Crystal record: Ti3CrN4 (P-6m2)

This crystal was built from Mo3CrN4 (P-6m2; itself made from MoN by substitution) by replacing Mo by Ti.

How was it computed?
Our DFT code relaxed the cell in PBEsol, with our DFT code's soft PAW datasets, plane waves to 420 eV, Gaussian smearing of 0.1 eV. That geometry also served for the hybrid HSE06 (our DFT code). A copy was also relaxed with the machine-learned potential PET-OMat-S and r2SCAN (our DFT code).

Computing times, on virtual CPUs of a shared Intel Xeon (Granite Rapids) server
Method | k-points | One run
PBEsol (our DFT code) | 15×15×3 | 2.4 min on 1 CPU
r2SCAN (our DFT code) | 15×15×3 | 3 min on 1 CPU
HSE06 (our DFT code) | 8×8×2 | 3.8 min on 4 CPUs
PET-OMat-S | n/a | under 1 s on 1 CPU
One run is the wall time to compute the 8-atom cell from scratch, at fixed geometry with those k-points, plus any analysis of its bands, orbitals and charges, which differs between methods.

The density of states is a broadened average over interpolated bands, and can be 20% or more from the value at the Fermi level itself. Bulk Ti3CrN4 was computed with parallel spins. At its relaxed geometry under PBEsol, the lower of two antiparallel starts ends about 25 meV per magnetic atom higher, and no other order was tried.

Where are the atoms?
The crystal is hexagonal, P-6m2 (No. 187), with a = 2.818 Å, c = 10.588 Å. Its sites are N 2h (1/3, 2/3, 0.1161), 2i (2/3, 1/3, 0.3714); Cr 1a (0, 0, 0); Ti 1b (0, 0, 1/2), 2g (0, 0, 0.2472).

What is known of its stability?
At 0 K, PET-OMat-S finds no imaginary vibration in a supercell of 32 atoms.

What does the calculation predict?
Property | Method and value
Formation energy (eV/atom) | PBEsol gives −1.339, PET-OMat-S gives −1.242
Spin moment per atom (μB) | PBEsol gives 0.15, HSE06 gives 0.40, r2SCAN gives 0.48
Volume per atom (Å³) | PBEsol gives 9.10, PET-OMat-S gives 9.37
Bulk modulus (GPa) | PBEsol gives 296, PET-OMat-S gives 259
Density of states at E_F (states/eV per atom) | PBEsol gives 0.71, r2SCAN gives 0.45
Shear modulus (GPa) | PBEsol gives 184, PET-OMat-S gives 153

It has no band gap in PBEsol, and the states at the Fermi level are mainly Ti d and Cr d. Local-orbital PBE in the program CP2K has no result, as it failed a test of convergence.